Relaxed structures: GeO2

In GeO2, one Ge atom in 8 was replaced by Al, Si or Ag. All runs used one cell of 24 atoms, in which the atoms and the lattice relaxed.

Al substituting for Ge in GeO2 (Pbcn), 1 in 8, spin-polarized, relaxed in PBEsol (Quantum ESPRESSO):
24
Lattice="-4.2888 0 -4.7878 4.2972 0 -4.7955 4.293 -5.3593 -0.0039" pbc="T T T"
Ge 2.147 -3.51 -8.416
Ge 0.007 -0.815 -8.385
O 5.315 -4.748 -7.568
O 1.138 -2.081 -7.57
O 3.147 -3.28 -6.815
O -0.978 -0.593 -6.808
Ge 4.291 -4.519 -5.994
Ge 2.152 -1.846 -5.991
O 1.157 -3.28 -5.168
O 5.435 -3.284 -5.2
O -3.305 -0.593 -5.167
O 1.005 -0.614 -5.175
O 3.294 -4.765 -4.404
O 7.574 -4.748 -4.422
O -1.162 -2.071 -4.406
O 3.166 -2.081 -4.413
Ge 2.157 -3.51 -3.567
Ge 0.003 -0.898 -3.594
O 5.299 -4.765 -2.791
O 1.168 -2.071 -2.781
O 3.157 -3.284 -1.995
O -0.999 -0.614 -2.012
Ge 4.301 -4.519 -1.202
Al 2.148 -1.822 -1.2

Si substituting for Ge in GeO2 (Pbcn), 1 in 8, relaxed in PBEsol (Quantum ESPRESSO):
24
Lattice="-4.3033 0 -4.7627 4.2753 0 -4.7374 4.2893 -5.3019 0.0126" pbc="T T T"
Ge 2.116 -3.479 -8.34
Ge -0.025 -0.854 -8.313
O 5.254 -4.721 -7.481
O 1.119 -2.064 -7.493
O 3.126 -3.24 -6.766
O -1.058 -0.652 -6.709
Ge 4.251 -4.463 -5.923
Ge 2.127 -1.815 -5.931
O 5.44 -3.205 -5.153
O -3.267 -0.652 -5.178
O 1.129 -3.24 -5.097
O 0.994 -0.584 -5.113
O 7.579 -4.721 -4.357
O 3.136 -2.064 -4.37
O -1.194 -2.034 -4.445
O 3.28 -4.693 -4.348
Ge -0.011 -0.857 -3.563
Ge 2.139 -3.479 -3.522
O 5.277 -4.693 -2.752
O 1.173 -2.034 -2.68
O -1.015 -0.584 -2.012
O 3.117 -3.205 -1.947
Ge 4.307 -4.463 -1.177
Si 2.141 -1.83 -1.181

Ag substituting for Ge in GeO2 (Pbcn), 1 in 8, spin-polarized, relaxed in PBEsol (Quantum ESPRESSO):
24
Lattice="-4.3189 0 -4.7961 4.3967 0 -4.8663 4.3578 -5.4195 -0.0351" pbc="T T T"
Ge 0.068 -0.848 -8.455
Ge 2.239 -3.592 -8.423
O 5.467 -4.779 -7.662
O 1.24 -2.092 -7.638
O -0.917 -0.5 -6.958
O 3.245 -3.31 -6.869
Ge 4.422 -4.58 -6.099
Ge 2.228 -1.837 -6.057
O 5.491 -3.38 -5.166
O 1.21 -3.31 -5.244
O 1.03 -0.627 -5.232
O -3.343 -0.5 -5.085
O 3.38 -4.832 -4.51
O 7.704 -4.779 -4.521
O 3.215 -2.092 -4.475
O -1.095 -2.134 -4.357
Ge 2.216 -3.592 -3.69
Ge 0.029 -0.818 -3.623
O 1.153 -2.134 -2.89
O 5.394 -4.832 -2.807
O 3.283 -3.38 -2.151
O -0.972 -0.627 -2.015
Ge 4.352 -4.58 -1.218
Ag 2.189 -1.884 -1.225
